Relaxed structures: Pt6SbAs

In Pt6SbAs, every As atom was replaced by P, Ge or Bi. Each began in the structure of Pt6SbAs, and the atoms and the lattice relaxed within its symmetry.

Pt6SbAs (I4mm), unstable to distortion according to a learned potential, relaxed in PBE (VASP):
{"group": "I4mm", "cell": {"a": 3.967, "c": 17.066}, "sites": [["As", "2a", 0, 0, 0.1487], ["Pt", "2a", 0, 0, 0.3802], ["Pt", "2a", 0, 0, 0.6112], ["Pt", "4b", 0, 0.5, 0.247], ["Pt", "4b", 0, 0.5, 0.4979], ["Sb", "2a", 0, 0, 0.8702]]}
